Relaxed structures: PtNiSi2

In PtNiSi2, one Ni atom in 8 was replaced by Al, Co or Pd. All runs used one cell of 32 atoms, in which the atoms and the lattice relaxed.

Al substituting for Ni in PtNiSi2 (Pmn21), 1 in 8, relaxed in PBE:
32
Lattice="0 5.4074 -5.9133 0 -5.3858 -5.8931 -7.1063 -5.3966 0.0101" pbc="T T T"
Si -3.566 -3.089 -11.327
Ni -1.819 -1.355 -10.671
Pt -5.375 -4.054 -9.965
Si 0 -0.53 -9.489
Si -5.234 -2.204 -8.46
Si -1.787 -2.292 -8.357
Ni -3.553 -4.023 -7.686
Al 0 1.389 -7.746
Pt 0 -1.293 -7.078
Pt 0 3.995 -7.091
Pt -3.567 -6.71 -6.975
Pt -3.54 -1.313 -6.985
Si -1.775 -4.991 -6.415
Si -5.331 0.406 -6.425
Si -5.251 -4.975 -6.32
Si -1.856 0.422 -6.33
Si 0 -3.059 -5.463
Si -3.54 -3.1 -5.424
Si 0 2.431 -5.259
Ni -5.331 -6.75 -4.752
Ni -5.287 -1.365 -4.768
Ni -1.775 -1.354 -4.762
Pt -1.731 -4.065 -4.062
Pt -5.306 -4.075 -4.004
Pt -1.801 1.322 -4.014
Si 0 -0.398 -3.483
Si -3.53 -5.777 -3.44
Si -3.576 -0.38 -3.45
Si -1.872 -2.215 -2.557
Si -5.319 -2.302 -2.453
Ni -3.553 -4.033 -1.783
Ni 0 1.325 -1.786

Co substituting for Ni in PtNiSi2 (Pmn21), 1 in 8, relaxed in PBE:
32
Lattice="0 5.3865 -5.845 0 -5.391 -5.8492 -7.0277 -5.3888 -0.0021" pbc="T T T"
Si -3.511 -3.087 -11.233
Ni -1.745 -1.367 -10.551
Pt -5.258 -4.08 -9.865
Si 0 -0.385 -9.249
Si -5.29 -2.331 -8.289
Si -1.757 -2.309 -8.307
Ni -3.495 -4.032 -7.641
Co 0 1.355 -7.622
Pt -3.509 -6.701 -6.945
Pt -3.519 -1.312 -6.943
Pt 0 -1.324 -6.939
Pt 0 4.083 -6.929
Si -5.285 -4.956 -6.381
Si -1.742 0.433 -6.379
Si -1.755 -4.976 -6.349
Si -5.273 0.413 -6.347
Si -3.517 -3.085 -5.386
Si 0 -3.082 -5.369
Si 0 2.257 -5.427
Ni -5.271 -6.739 -4.714
Ni -5.283 -1.365 -4.704
Ni -1.757 -1.351 -4.712
Pt -5.277 -4.075 -4.025
Pt -1.769 -4.078 -4.018
Pt -1.751 1.313 -4.023
Si -3.517 -5.812 -3.436
Si -3.51 -0.423 -3.434
Si 0 -0.417 -3.432
Si -5.27 -2.306 -2.46
Si -1.737 -2.329 -2.442
Ni -3.533 -4.029 -1.794
Ni 0 1.36 -1.786

Pd substituting for Ni in PtNiSi2 (Pmn21), 1 in 8, relaxed in PBE:
32
Lattice="0 5.4289 -5.8741 0 -5.4216 -5.8674 -7.0609 -5.4252 0.0033" pbc="T T T"
Ni -1.784 -1.359 -10.601
Pt -5.27 -4.093 -9.933
Si 0 -0.457 -9.36
Si -5.278 -2.274 -8.382
Si -1.77 -2.309 -8.332
Ni -3.532 -4.06 -7.665
Pd 0 1.369 -7.67
Pt -3.523 -6.754 -6.959
Pt 0 -1.355 -6.957
Pt -3.538 -1.329 -6.963
Pt 0 4.129 -6.973
Si -1.769 -5.005 -6.386
Si -5.292 0.42 -6.389
Si -5.245 -5.045 -6.331
Si -1.816 0.38 -6.335
Si -3.549 -3.114 -5.415
Si 0 -3.12 -5.4
Si -3.512 2.312 -5.419
Si 0 2.421 -5.309
Ni -5.289 -6.79 -4.723
Ni -5.277 -1.362 -4.731
Ni -1.772 -1.365 -4.727
Pt -1.791 -4.096 -4.062
Pt -5.299 -4.094 -4.019
Pt -1.762 1.331 -4.023
Si 0 -0.411 -3.455
Si -3.528 -5.833 -3.434
Si -3.533 -0.408 -3.438
Si -5.291 -2.313 -2.461
Si -1.782 -2.278 -2.511
Ni -3.529 -4.064 -1.794
Ni 0 1.361 -1.797
